Relaxed structures: In2AlAsSb2

Biaxial strain was applied to In2AlAsSb2 in the (001) plane. Positive strain is tensile. Indices refer to the conventional cell of the ordered crystal (I-4m2). The atoms and the rest of the lattice relaxed, so that the only stress is the imposed one.

In2AlAsSb2 (I-4m2), +1.5% biaxial strain in the (001) plane, relaxed in r2SCAN (VASP):
{"group": "I-4m2", "cell": {"a": 4.509, "c": 18.547}, "sites": [["Al", "2b", 0, 0, 0.5], ["As", "2d", 0, 0.5, 0.75], ["In", "4e", 0, 0, 0.1711], ["Sb", "4f", 0, 0.5, 0.0798]]}

In2AlAsSb2 (I-4m2), +1.5% biaxial strain in the (001) plane, relaxed in PBEsol (VASP):
{"group": "I-4m2", "cell": {"a": 4.495, "c": 18.448}, "sites": [["Al", "2b", 0, 0, 0.5], ["As", "2d", 0, 0.5, 0.75], ["In", "4e", 0, 0, 0.1712], ["Sb", "4f", 0, 0.5, 0.0801]]}

In2AlAsSb2 (I-4m2), +3% biaxial strain in the (001) plane, relaxed in r2SCAN (VASP):
{"group": "I-4m2", "cell": {"a": 4.576, "c": 18.248}, "sites": [["Al", "2b", 0, 0, 0.5], ["As", "2d", 0, 0.5, 0.75], ["In", "4e", 0, 0, 0.1711], ["Sb", "4f", 0, 0.5, 0.0798]]}

In2AlAsSb2 (I-4m2), +3% biaxial strain in the (001) plane, relaxed in PBEsol (VASP):
{"group": "I-4m2", "cell": {"a": 4.561, "c": 18.135}, "sites": [["Al", "2b", 0, 0, 0.5], ["As", "2d", 0, 0.5, 0.75], ["In", "4e", 0, 0, 0.1712], ["Sb", "4f", 0, 0.5, 0.08]]}

In2AlAsSb2 (I-4m2), +4.5% biaxial strain in the (001) plane, relaxed in r2SCAN (VASP):
{"group": "I-4m2", "cell": {"a": 4.642, "c": 17.939}, "sites": [["Al", "2b", 0, 0, 0.5], ["As", "2d", 0, 0.5, 0.75], ["In", "4e", 0, 0, 0.1712], ["Sb", "4f", 0, 0.5, 0.0798]]}

In2AlAsSb2 (I-4m2), +4.5% biaxial strain in the (001) plane, relaxed in PBEsol (VASP):
{"group": "I-4m2", "cell": {"a": 4.628, "c": 17.809}, "sites": [["Al", "2b", 0, 0, 0.5], ["As", "2d", 0, 0.5, 0.75], ["In", "4e", 0, 0, 0.1713], ["Sb", "4f", 0, 0.5, 0.08]]}

In2AlAsSb2 (I-4m2), +4.5% biaxial strain in the (001) plane, other dimensions held, relaxed in r2SCAN (VASP):
{"group": "I-4m2", "cell": {"a": 4.642, "c": 18.841}, "sites": [["Al", "2b", 0, 0, 0.5], ["As", "2d", 0, 0.5, 0.75], ["In", "4e", 0, 0, 0.1709], ["Sb", "4f", 0, 0.5, 0.0799]]}

In2AlAsSb2 (I-4m2), +4.5% biaxial strain in the (001) plane, other dimensions held, relaxed in PBEsol (VASP):
{"group": "I-4m2", "cell": {"a": 4.628, "c": 18.751}, "sites": [["Al", "2b", 0, 0, 0.5], ["As", "2d", 0, 0.5, 0.75], ["In", "4e", 0, 0, 0.171], ["Sb", "4f", 0, 0.5, 0.0802]]}
